Relaxed structures: InSe

In InSe, one Se atom in 16 (site 2 of 2) was replaced by Sc, Nb or Ta. All runs used one cell of 32 atoms, in which the atoms and the lattice relaxed.

Sc substituting for Se (site 2 of 2) in InSe (P-6m2), 1 in 16, spin-polarized, relaxed in r2SCAN+rVV10:
{"group": "P3m1", "cell": {"a": 8.039, "c": 16.454}, "sites": [["In", "1b", "1/3", "2/3", 0.3985], ["In", "1b", "1/3", "2/3", 0.5741], ["In", "1c", "2/3", "1/3", 0.0849], ["In", "1c", "2/3", "1/3", 0.9161], ["In", "3d", 0.144, 0.2881, 0.0876], ["In", "3d", 0.1642, 0.3285, 0.9178], ["In", "3d", 0.3342, 0.1671, 0.5852], ["In", "3d", 0.3421, 0.1711, 0.4164], ["Sc", "1a", 0, 0, 0.2251], ["Se", "1a", 0, 0, 0.8338], ["Se", "1c", "2/3", "1/3", 0.3329], ["Se", "1c", "2/3", "1/3", 0.661], ["Se", "3d", 0.0014, 0.5007, 0.8398], ["Se", "3d", 0.0049, 0.5025, 0.1561], ["Se", "3d", 0.1566, 0.3131, 0.3319], ["Se", "3d", 0.1697, 0.3394, 0.6565]]}

Sc substituting for Se (site 2 of 2) in InSe (P-6m2), 1 in 16, spin-polarized, relaxed in rVV10:
{"group": "P3m1", "cell": {"a": 8.255, "c": 16.454}, "sites": [["In", "1b", "1/3", "2/3", 0.399], ["In", "1b", "1/3", "2/3", 0.5809], ["In", "1c", "2/3", "1/3", 0.0846], ["In", "1c", "2/3", "1/3", 0.9127], ["In", "3d", 0.1449, 0.2898, 0.0888], ["In", "3d", 0.1647, 0.3294, 0.915], ["In", "3d", 0.3329, 0.1665, 0.5877], ["In", "3d", 0.3428, 0.1714, 0.4151], ["Sc", "1a", 0, 0, 0.2303], ["Se", "1a", 0, 0, 0.8302], ["Se", "1c", "2/3", "1/3", 0.3303], ["Se", "1c", "2/3", "1/3", 0.6631], ["Se", "3d", 0.0013, 0.5007, 0.8358], ["Se", "3d", 0.0032, 0.5016, 0.1575], ["Se", "3d", 0.1556, 0.3112, 0.3284], ["Se", "3d", 0.1684, 0.3368, 0.6614]]}

Nb substituting for Se (site 2 of 2) in InSe (P-6m2), 1 in 16, spin-polarized, relaxed in r2SCAN+rVV10:
{"group": "P3m1", "cell": {"a": 8.067, "c": 16.205}, "sites": [["In", "1b", "1/3", "2/3", 0.3831], ["In", "1b", "1/3", "2/3", 0.5654], ["In", "1c", "2/3", "1/3", 0.0863], ["In", "1c", "2/3", "1/3", 0.9159], ["In", "3d", 0.1446, 0.2892, 0.0938], ["In", "3d", 0.1633, 0.3266, 0.9211], ["In", "3d", 0.3348, 0.1674, 0.5865], ["In", "3d", 0.343, 0.1715, 0.4151], ["Nb", "1a", 0, 0, 0.2218], ["Se", "1a", 0, 0, 0.8348], ["Se", "1c", "2/3", "1/3", 0.331], ["Se", "1c", "2/3", "1/3", 0.6638], ["Se", "3d", 0.0017, 0.5008, 0.1592], ["Se", "3d", 0.0041, 0.5021, 0.8421], ["Se", "3d", 0.1504, 0.3008, 0.3265], ["Se", "3d", 0.1727, 0.3455, 0.6549]]}

Nb substituting for Se (site 2 of 2) in InSe (P-6m2), 1 in 16, spin-polarized, relaxed in rVV10:
{"group": "P3m1", "cell": {"a": 8.318, "c": 16.218}, "sites": [["In", "1b", "1/3", "2/3", 0.3854], ["In", "1b", "1/3", "2/3", 0.5759], ["In", "1c", "2/3", "1/3", 0.0844], ["In", "1c", "2/3", "1/3", 0.9111], ["In", "3d", 0.1438, 0.2875, 0.0957], ["In", "3d", 0.1637, 0.3275, 0.9193], ["In", "3d", 0.3286, 0.1643, 0.59], ["In", "3d", 0.339, 0.1695, 0.4133], ["Nb", "1a", 0, 0, 0.2269], ["Se", "1a", 0, 0, 0.8336], ["Se", "1c", "2/3", "1/3", 0.3306], ["Se", "1c", "2/3", "1/3", 0.662], ["Se", "3d", 0, 0.5, 0.1575], ["Se", "3d", 0.0054, 0.5027, 0.839], ["Se", "3d", 0.1496, 0.2992, 0.3189], ["Se", "3d", 0.169, 0.338, 0.663]]}

Ta substituting for Se (site 2 of 2) in InSe (P-6m2), 1 in 16, spin-polarized, relaxed in r2SCAN+rVV10:
{"group": "P3m1", "cell": {"a": 8.114, "c": 16.113}, "sites": [["In", "1b", "1/3", "2/3", 0.3767], ["In", "1b", "1/3", "2/3", 0.5651], ["In", "1c", "2/3", "1/3", 0.0864], ["In", "1c", "2/3", "1/3", 0.9153], ["In", "3d", 0.1452, 0.2903, 0.096], ["In", "3d", 0.1632, 0.3264, 0.9223], ["In", "3d", 0.3309, 0.1654, 0.5875], ["In", "3d", 0.3405, 0.1702, 0.4143], ["Se", "1a", 0, 0, 0.8366], ["Se", "1c", "2/3", "1/3", 0.3318], ["Se", "1c", "2/3", "1/3", 0.6612], ["Se", "3d", 0.0007, 0.5004, 0.1593], ["Se", "3d", 0.0051, 0.5026, 0.8433], ["Se", "3d", 0.1474, 0.2947, 0.3221], ["Se", "3d", 0.1722, 0.3443, 0.6564], ["Ta", "1a", 0, 0, 0.223]]}

Ta substituting for Se (site 2 of 2) in InSe (P-6m2), 1 in 16, spin-polarized, relaxed in rVV10:
{"group": "P3m1", "cell": {"a": 8.342, "c": 16.174}, "sites": [["In", "1b", "1/3", "2/3", 0.3815], ["In", "1b", "1/3", "2/3", 0.5746], ["In", "1c", "2/3", "1/3", 0.0844], ["In", "1c", "2/3", "1/3", 0.9106], ["In", "3d", 0.1441, 0.2882, 0.0966], ["In", "3d", 0.1638, 0.3276, 0.9198], ["In", "3d", 0.3275, 0.1637, 0.5912], ["In", "3d", 0.3394, 0.1697, 0.4135], ["Se", "1a", 0, 0, 0.8345], ["Se", "1c", "2/3", "1/3", 0.3304], ["Se", "1c", "2/3", "1/3", 0.6617], ["Se", "3d", 0.0058, 0.5029, 0.8393], ["Se", "3d", 0.1478, 0.2956, 0.3173], ["Se", "3d", 0.1692, 0.3385, 0.6635], ["Se", "3d", 0.5003, 0.0005, 0.1574], ["Ta", "1a", 0, 0, 0.2264]]}
